Relaxed structures: TaMoS2Te2

In a sheet of TaMoS2Te2, one Ta atom in 6 was replaced by Sc, Nb or W. All runs used one cell of 36 atoms, in which the atoms and the in-plane lattice relaxed.

A sheet of TaMoS2Te2, relaxed in r2SCAN:
36
Lattice="10.3935 6.0037 0 -10.3935 6.0037 0 0 0 16.424" pbc="T T F"
S -6.929 4.999 6.548
S -3.464 4.999 6.548
S 0 4.999 6.548
S 3.464 4.999 6.548
S 6.929 4.999 6.548
S 0 11.003 6.548
S -1.732 1.963 6.578
S 1.732 1.963 6.578
S -5.197 7.967 6.578
S -1.732 7.967 6.578
S 1.732 7.967 6.578
S 5.197 7.967 6.578
Ta -5.197 4.01 7.926
Ta -1.732 4.01 7.926
Ta 1.732 4.01 7.926
Ta 5.197 4.01 7.926
Ta -1.732 10.013 7.926
Ta 1.732 10.013 7.926
Mo 0 0.974 7.992
Mo -6.929 6.978 7.992
Mo -3.464 6.978 7.992
Mo 0 6.978 7.992
Mo 3.464 6.978 7.992
Mo 6.929 6.978 7.992
Te -1.732 1.968 9.847
Te 1.732 1.968 9.847
Te -5.197 7.971 9.847
Te -1.732 7.971 9.847
Te 1.732 7.971 9.847
Te 5.197 7.971 9.847
Te -6.929 5.006 9.888
Te -3.464 5.006 9.888
Te 0 5.006 9.888
Te 3.464 5.006 9.888
Te 6.929 5.006 9.888
Te 0 11.009 9.888

A sheet of TaMoS2Te2, relaxed in HSEsol:
36
Lattice="10.2129 5.9027 0 -10.2129 5.9027 0 0 0 16.424" pbc="T T F"
S -6.809 4.923 6.55
S -3.404 4.923 6.55
S 0 4.923 6.55
S 3.404 4.923 6.55
S 6.809 4.923 6.55
S 0 10.825 6.55
S -1.702 1.92 6.585
S 1.702 1.92 6.585
S -5.106 7.823 6.585
S -1.702 7.823 6.585
S 1.702 7.823 6.585
S 5.106 7.823 6.585
Ta -5.106 3.949 7.928
Ta -1.702 3.949 7.928
Ta 1.702 3.949 7.928
Ta 5.106 3.949 7.928
Ta -1.702 9.852 7.928
Ta 1.702 9.852 7.928
Mo 0 0.953 7.996
Mo -6.809 6.856 7.996
Mo -3.404 6.856 7.996
Mo 0 6.856 7.996
Mo 3.404 6.856 7.996
Mo 6.809 6.856 7.996
Te -1.702 1.929 9.834
Te 1.702 1.929 9.834
Te -5.106 7.832 9.834
Te -1.702 7.832 9.834
Te 1.702 7.832 9.834
Te 5.106 7.832 9.834
Te -6.809 4.926 9.887
Te -3.404 4.926 9.887
Te 0 4.926 9.887
Te 3.404 4.926 9.887
Te 6.809 4.926 9.887
Te 0 10.829 9.887

A sheet of TaMoS2Te2, relaxed in HSE06:
36
Lattice="10.3042 5.9516 0 -10.3042 5.9516 0 0 0 16.424" pbc="T T F"
S -1.717 1.934 6.577
S 1.717 1.934 6.577
S -6.869 4.964 6.551
S -3.435 4.964 6.551
S 0 4.964 6.551
S 3.435 4.964 6.551
S 6.869 4.964 6.551
S -5.152 7.886 6.577
S -1.717 7.886 6.577
S 1.717 7.886 6.577
S 5.152 7.886 6.577
S 0 10.916 6.551
Ta -5.152 3.976 7.926
Ta -1.717 3.976 7.926
Ta 1.717 3.976 7.926
Ta 5.152 3.976 7.926
Ta -1.717 9.928 7.926
Ta 1.717 9.928 7.926
Mo 0 0.969 7.999
Mo -6.869 6.921 7.999
Mo -3.435 6.921 7.999
Mo 0 6.921 7.999
Mo 3.435 6.921 7.999
Mo 6.869 6.921 7.999
Te -1.717 1.944 9.842
Te 1.717 1.944 9.842
Te -5.152 7.896 9.842
Te -1.717 7.896 9.842
Te 1.717 7.896 9.842
Te 5.152 7.896 9.842
Te -6.869 4.967 9.886
Te -3.435 4.967 9.886
Te 0 4.967 9.886
Te 3.435 4.967 9.886
Te 6.869 4.967 9.886
Te 0 10.919 9.886

Sc substituting for Ta in a sheet of TaMoS2Te2, 1 in 6, relaxed in r2SCAN:
36
Lattice="10.4276 6.0222 0 -10.4276 6.0222 0 0 0 16.424" pbc="T T F"
S 1.738 1.781 6.497
S -0.152 5.118 6.464
S 3.628 5.118 6.464
S -1.709 1.965 6.599
S -6.929 4.95 6.581
S -3.539 5.058 6.569
S 7.015 5.058 6.569
S 1.738 7.935 6.639
S -5.243 7.988 6.599
S -1.806 8.028 6.569
S 5.282 8.028 6.569
S -0.023 10.973 6.581
Sc 1.738 3.993 7.643
Ta -1.812 4.05 7.902
Ta 5.287 4.05 7.902
Mo -0.002 0.902 7.997
Ta -5.2 3.983 8.001
Mo -6.95 6.924 7.997
Mo -3.486 7.038 8.039
Mo 6.962 7.038 8.039
Mo -0.132 7.071 7.986
Mo 3.608 7.071 7.986
Ta -1.752 10.005 8.001
Ta 1.738 10.045 7.955
Te -1.693 1.995 9.849
Te 1.738 1.956 9.809
Te -0.016 5.026 9.802
Te 3.492 5.026 9.802
Te 1.738 7.948 9.828
Te -5.258 8.017 9.849
Te -6.958 4.996 9.932
Te -3.471 5.038 9.928
Te 6.947 5.038 9.928
Te -1.774 8.005 9.935
Te 5.25 8.005 9.935
Te 0.006 11.018 9.932

Sc substituting for Ta in a sheet of TaMoS2Te2, 1 in 6, relaxed in PBEsol:
36
Lattice="10.2249 5.9324 0 -10.2249 5.9324 0 0 0 16.424" pbc="T T F"
S -0.126 5.05 6.444
S 3.534 5.05 6.444
S 1.704 1.736 6.475
S -1.708 1.926 6.588
S -6.785 4.897 6.566
S -3.436 4.97 6.566
S 6.845 4.97 6.566
S -5.109 7.859 6.588
S -1.742 7.898 6.582
S 1.704 7.859 6.619
S 5.151 7.898 6.582
S -0.032 10.83 6.566
Sc 1.704 3.913 7.611
Ta -1.721 3.969 7.914
Ta 5.129 3.969 7.914
Mo -0.021 0.914 7.985
Ta -5.089 3.935 8
Mo -6.796 6.847 7.985
Mo -3.401 6.918 8.029
Mo 6.809 6.918 8.029
Mo -0.065 6.952 7.989
Mo 3.473 6.952 7.989
Ta -1.727 9.867 8
Ta 1.704 9.904 7.952
Te 1.704 1.933 9.804
Te 0.027 4.934 9.842
Te 3.381 4.934 9.842
Te -1.676 1.955 9.868
Te -6.814 4.948 9.938
Te -3.382 4.957 9.937
Te 6.79 4.957 9.937
Te -5.14 7.887 9.868
Te -1.713 7.881 9.932
Te 1.704 7.866 9.858
Te 5.121 7.881 9.932
Te -0.003 10.88 9.938

Sc substituting for Ta in a sheet of TaMoS2Te2, 1 in 6, relaxed in HSE06:
36
Lattice="10.3454 5.9695 0 -10.3454 5.9695 0 0 0 16.424" pbc="T T F"
S 1.724 1.737 6.502
S -0.164 5.079 6.465
S 3.613 5.079 6.465
S -1.677 1.94 6.607
S -6.856 4.898 6.58
S -3.515 5.047 6.559
S 6.964 5.047 6.559
S 1.724 7.84 6.643
S -5.22 7.909 6.607
S -1.809 7.962 6.559
S 5.258 7.962 6.559
S -0.041 10.867 6.58
Sc 1.724 3.952 7.639
Ta -1.832 4.026 7.912
Ta 5.28 4.026 7.912
Ta 1.724 9.979 7.947
Mo -0.005 0.867 8.008
Ta -5.139 3.943 8.012
Mo -6.892 6.837 8.008
Mo -0.156 7.012 7.974
Mo 3.604 7.012 7.974
Ta -1.758 9.912 8.012
Mo -3.463 6.998 8.056
Mo 6.911 6.998 8.056
Te 1.724 1.926 9.801
Te -1.672 1.977 9.849
Te -0.018 4.989 9.777
Te 3.466 4.989 9.777
Te -5.224 7.946 9.849
Te 1.724 7.862 9.79
Te -6.904 4.941 9.936
Te -3.446 5.008 9.947
Te 6.895 5.008 9.947
Te -1.76 7.93 9.938
Te 5.208 7.93 9.938
Te 0.007 10.91 9.936

Nb substituting for Ta in a sheet of TaMoS2Te2, 1 in 6, relaxed in r2SCAN:
36
Lattice="10.3966 6.0042 0 -10.3966 6.0042 0 0 0 16.424" pbc="T T F"
S -6.934 4.998 6.547
S -3.467 4.995 6.548
S -0.011 5.014 6.549
S 3.476 5.014 6.549
S 6.933 4.995 6.548
S 0.003 11.002 6.547
S 1.733 1.941 6.578
S -1.734 1.964 6.579
S -5.197 7.968 6.579
S -1.74 7.97 6.579
S 1.733 7.967 6.58
S 5.206 7.97 6.579
Ta -5.202 4.015 7.925
Ta -1.722 4.013 7.924
Nb 1.733 4.003 7.932
Ta 5.188 4.013 7.924
Ta -1.729 10.019 7.925
Ta 1.733 10.012 7.928
Mo 0.005 0.975 7.99
Mo -6.936 6.979 7.99
Mo -3.466 6.973 7.991
Mo -0.005 6.979 7.99
Mo 3.47 6.979 7.99
Mo 6.932 6.973 7.991
Te -1.731 1.968 9.845
Te -5.2 7.972 9.845
Te -1.735 7.972 9.846
Te 1.733 7.97 9.847
Te 5.201 7.972 9.846
Te 1.733 1.968 9.852
Te -6.931 5.008 9.89
Te -3.464 5.005 9.886
Te 0 5.008 9.891
Te 3.466 5.008 9.891
Te 6.929 5.005 9.886
Te 0 11.012 9.89

Nb substituting for Ta in a sheet of TaMoS2Te2, 1 in 6, relaxed in PBEsol:
36
Lattice="10.2297 5.9121 0 -10.2297 5.9121 0 0 0 16.424" pbc="T T F"
S -6.823 4.928 6.535
S -3.413 4.927 6.537
S -0.008 4.94 6.539
S 3.418 4.94 6.539
S 6.822 4.927 6.537
S 0.003 10.84 6.535
S -1.705 1.927 6.575
S 1.705 1.913 6.576
S -5.115 7.839 6.575
S -1.71 7.839 6.573
S 1.705 7.837 6.573
S 5.12 7.839 6.573
Ta -5.119 3.944 7.925
Ta -1.697 3.946 7.925
Nb 1.705 3.939 7.935
Ta 5.107 3.946 7.925
Ta -1.701 9.856 7.925
Ta 1.705 9.852 7.927
Mo 0.004 0.963 7.983
Mo -6.824 6.875 7.983
Mo -3.411 6.872 7.985
Mo -0.002 6.874 7.984
Mo 3.412 6.874 7.984
Mo 6.821 6.872 7.985
Te -1.703 1.938 9.858
Te 1.705 1.94 9.863
Te -6.821 4.934 9.898
Te -3.41 4.932 9.895
Te 0.001 4.933 9.9
Te 3.409 4.933 9.9
Te 6.82 4.932 9.895
Te -1.706 7.849 9.859
Te 1.705 7.847 9.86
Te 5.116 7.849 9.859
Te -5.117 7.85 9.858
Te 0.001 10.846 9.898

Nb substituting for Ta in a sheet of TaMoS2Te2, 1 in 6, relaxed in HSE06 (doubtful: the cells may differ in a second way, such as a distortion that only some of them made, so their differences needn't come from the stated change):
36
Lattice="10.2975 5.95 0 -10.2975 5.95 0 0 0 16.424" pbc="T T F"
S -6.883 4.961 6.543
S -3.439 4.954 6.546
S -0.013 4.982 6.548
S 3.446 4.982 6.548
S 6.871 4.954 6.546
S 0.018 10.911 6.543
S -1.721 1.945 6.562
S 1.716 1.918 6.596
S -5.144 7.895 6.562
S -1.724 7.879 6.591
S 1.716 7.884 6.551
S 5.157 7.879 6.591
Ta -1.708 3.95 7.923
Ta 5.14 3.95 7.923
Ta -5.171 4.015 7.927
Nb 1.716 4.023 7.926
Ta 1.716 9.859 7.935
Ta -1.694 9.965 7.927
Mo 0.034 0.965 7.996
Mo -6.899 6.915 7.996
Mo -3.4 6.909 8.001
Mo -0.035 6.923 8.004
Mo 3.468 6.923 8.004
Mo 6.833 6.909 8.001
Te -1.714 1.936 9.837
Te 1.716 1.963 9.836
Te -5.151 7.886 9.837
Te -1.72 7.9 9.845
Te 5.152 7.9 9.845
Te -6.878 4.963 9.894
Te -3.428 4.961 9.883
Te -0.007 4.965 9.888
Te 3.439 4.965 9.888
Te 6.861 4.961 9.883
Te 1.716 7.881 9.857
Te 0.013 10.913 9.894

W substituting for Ta in a sheet of TaMoS2Te2, 1 in 6, relaxed in r2SCAN:
36
Lattice="10.3522 5.9801 0 -10.3522 5.9801 0 0 0 16.424" pbc="T T F"
S -6.917 5.023 6.539
S -3.424 4.95 6.547
S 6.874 4.95 6.547
S 0.015 11.003 6.539
S -1.737 1.955 6.571
S 1.725 2.007 6.585
S 0.07 4.962 6.564
S 3.381 4.962 6.564
S -5.165 7.935 6.571
S -1.722 7.926 6.577
S 1.725 7.94 6.564
S 5.172 7.926 6.577
Ta -5.192 4.01 7.908
Ta -1.661 3.979 7.935
Ta 5.112 3.979 7.935
Ta -1.71 9.99 7.908
Ta 1.725 9.976 7.917
Mo -0.003 1.017 8.001
W 1.725 3.95 7.996
Mo -3.44 6.927 7.981
Mo 0.02 6.933 7.986
Mo 3.431 6.933 7.986
Mo 6.891 6.927 7.981
Mo -6.898 6.997 8.001
Te -1.717 7.936 9.831
Te 5.168 7.936 9.831
Te 1.725 7.955 9.849
Te -1.745 1.953 9.86
Te 1.725 1.981 9.87
Te -6.9 5.002 9.882
Te -3.438 4.972 9.872
Te 0.027 4.974 9.896
Te 3.424 4.974 9.896
Te 6.889 4.972 9.872
Te -5.157 7.933 9.86
Te -0.001 10.982 9.882

W substituting for Ta in a sheet of TaMoS2Te2, 1 in 6, relaxed in PBEsol:
36
Lattice="10.2022 5.8899 0 -10.2022 5.8899 0 0 0 16.424" pbc="T T F"
S -3.372 4.884 6.54
S 6.773 4.884 6.54
S -6.815 4.952 6.528
S 0.014 10.842 6.528
S -1.708 1.919 6.566
S 1.7 1.973 6.579
S 0.067 4.889 6.552
S 3.334 4.889 6.552
S -5.094 7.809 6.566
S -1.692 7.798 6.576
S 1.7 7.815 6.553
S 5.092 7.798 6.576
Ta -5.116 3.944 7.909
Ta -1.643 3.916 7.938
Ta 5.043 3.916 7.938
Ta -1.685 9.834 7.909
Ta 1.7 9.821 7.914
Mo 0 1 7.994
W 1.7 3.894 7.993
Mo -3.391 6.83 7.976
Mo 0.024 6.828 7.98
Mo 3.377 6.828 7.98
Mo 6.792 6.83 7.976
Mo -6.801 6.889 7.994
Te -1.69 7.817 9.842
Te 5.091 7.817 9.842
Te -1.716 1.923 9.872
Te 1.7 1.95 9.88
Te -6.802 4.927 9.89
Te -3.391 4.903 9.882
Te 0.025 4.903 9.906
Te 3.375 4.903 9.906
Te 6.791 4.903 9.882
Te -5.085 7.813 9.872
Te 1.7 7.833 9.859
Te 0.001 10.817 9.89

W substituting for Ta in a sheet of TaMoS2Te2, 1 in 6, relaxed in HSEsol:
36
Lattice="10.1595 5.8707 0 -10.1595 5.8707 0 0 0 16.424" pbc="T T F"
S -3.349 4.851 6.55
S 6.736 4.851 6.55
S -6.796 4.955 6.538
S 0.023 10.826 6.538
S -1.71 1.912 6.575
S 1.693 1.967 6.58
S 0.089 4.877 6.555
S 3.297 4.877 6.555
S -5.063 7.783 6.575
S -1.69 7.769 6.584
S 1.693 7.783 6.568
S 5.077 7.769 6.584
Ta -1.6 3.917 7.939
Ta 4.987 3.917 7.939
Ta -5.107 3.951 7.905
Ta -1.666 9.822 7.905
Ta 1.693 9.79 7.922
Mo -0.001 1.007 8.01
W 1.693 3.859 8.011
Mo -3.373 6.792 7.983
Mo 0.02 6.804 7.991
Mo 3.366 6.804 7.991
Mo 6.76 6.792 7.983
Mo -6.772 6.878 8.01
Te -1.718 1.909 9.849
Te -5.055 7.78 9.849
Te -1.685 7.786 9.815
Te 1.693 7.806 9.842
Te 5.072 7.786 9.815
Te 1.693 1.937 9.875
Te -6.771 4.917 9.881
Te -3.371 4.881 9.859
Te 0.03 4.886 9.906
Te 3.356 4.886 9.906
Te 6.757 4.881 9.859
Te -0.002 10.787 9.881

W substituting for Ta in a sheet of TaMoS2Te2, 1 in 6, relaxed in HSE06:
36
Lattice="10.2532 5.9269 0 -10.2532 5.9269 0 0 0 16.424" pbc="T T F"
S -3.382 4.897 6.544
S 6.8 4.897 6.544
S -6.859 5.001 6.534
S 0.023 10.928 6.534
S -1.727 1.931 6.57
S 1.709 1.988 6.577
S 0.089 4.924 6.554
S 3.329 4.924 6.554
S -1.706 7.845 6.579
S 5.124 7.845 6.579
S -5.109 7.858 6.57
S 1.709 7.86 6.565
Ta -5.154 3.99 7.903
Ta -1.617 3.954 7.936
Ta 5.035 3.954 7.936
Ta -1.682 9.917 7.903
Ta 1.709 9.885 7.922
Mo -0.001 1.017 8.011
W 1.709 3.895 8.011
Mo -6.835 6.944 8.011
Mo -3.403 6.855 7.984
Mo 0.02 6.87 7.993
Mo 3.398 6.87 7.993
Mo 6.821 6.855 7.984
Te -1.701 7.86 9.819
Te 1.709 7.882 9.846
Te 5.119 7.86 9.819
Te -1.734 1.927 9.853
Te 1.709 1.957 9.878
Te -3.401 4.927 9.865
Te 0.03 4.932 9.908
Te 3.388 4.932 9.908
Te 6.819 4.927 9.865
Te -6.833 4.965 9.886
Te -5.101 7.854 9.853
Te -0.003 10.892 9.886
